Relaxed structures: TiSe2

Biaxial strain was applied to TiSe2 in the (0001) plane. Positive strain is tensile. The atoms and the rest of the lattice relaxed, so that the only stress is the imposed one.

TiSe2 (R-3m), relaxed in r2SCAN+D3(BJ) (VASP):
{"group": "R-3m", "cell": {"a": 3.535, "c": 18.679}, "sites": [["Se", "6c", 0, 0, 0.2518], ["Ti", "3a", 0, 0, 0]]}

TiSe2 (R-3m), relaxed in rev-vdW-DF2 (Quantum ESPRESSO):
{"group": "R-3m", "cell": {"a": 3.513, "c": 18.868}, "sites": [["Se", "6c", 0, 0, 0.251], ["Ti", "3a", 0, 0, 0]]}

TiSe2 (R-3m), +0.8% biaxial strain in the (0001) plane, relaxed in r2SCAN+D3(BJ) (VASP):
{"group": "R-3m", "cell": {"a": 3.563, "c": 18.607}, "sites": [["Se", "6c", 0, 0, 0.252], ["Ti", "3a", 0, 0, 0]]}

TiSe2 (R-3m), +0.8% biaxial strain in the (0001) plane, relaxed in rev-vdW-DF2 (Quantum ESPRESSO):
{"group": "R-3m", "cell": {"a": 3.541, "c": 18.775}, "sites": [["Se", "6c", 0, 0, 0.2513], ["Ti", "3a", 0, 0, 0]]}

TiSe2 (R-3m), +1.6% biaxial strain in the (0001) plane, relaxed in r2SCAN+D3(BJ) (VASP):
{"group": "R-3m", "cell": {"a": 3.592, "c": 18.526}, "sites": [["Se", "6c", 0, 0, 0.2523], ["Ti", "3a", 0, 0, 0]]}

TiSe2 (R-3m), +1.6% biaxial strain in the (0001) plane, relaxed in rev-vdW-DF2 (Quantum ESPRESSO):
{"group": "R-3m", "cell": {"a": 3.569, "c": 18.66}, "sites": [["Se", "6c", 0, 0, 0.2515], ["Ti", "3a", 0, 0, 0]]}

TiSe2 (R-3m), +2.4% biaxial strain in the (0001) plane, relaxed in r2SCAN+D3(BJ) (VASP):
{"group": "R-3m", "cell": {"a": 3.62, "c": 18.439}, "sites": [["Se", "6c", 0, 0, 0.2526], ["Ti", "3a", 0, 0, 0]]}

TiSe2 (R-3m), +2.4% biaxial strain in the (0001) plane, relaxed in rev-vdW-DF2 (Quantum ESPRESSO):
{"group": "R-3m", "cell": {"a": 3.597, "c": 18.544}, "sites": [["Se", "6c", 0, 0, 0.2516], ["Ti", "3a", 0, 0, 0]]}

TiSe2 (R-3m), +2.4% biaxial strain in the (0001) plane, other dimensions held, relaxed in r2SCAN+D3(BJ) (VASP):
{"group": "R-3m", "cell": {"a": 3.62, "c": 18.682}, "sites": [["Se", "6c", 0, 0, 0.2535], ["Ti", "3a", 0, 0, 0]]}

TiSe2 (R-3m), +2.4% biaxial strain in the (0001) plane, other dimensions held, relaxed in rev-vdW-DF2 (Quantum ESPRESSO):
{"group": "R-3m", "cell": {"a": 3.597, "c": 18.871}, "sites": [["Se", "6c", 0, 0, 0.2529], ["Ti", "3a", 0, 0, 0]]}
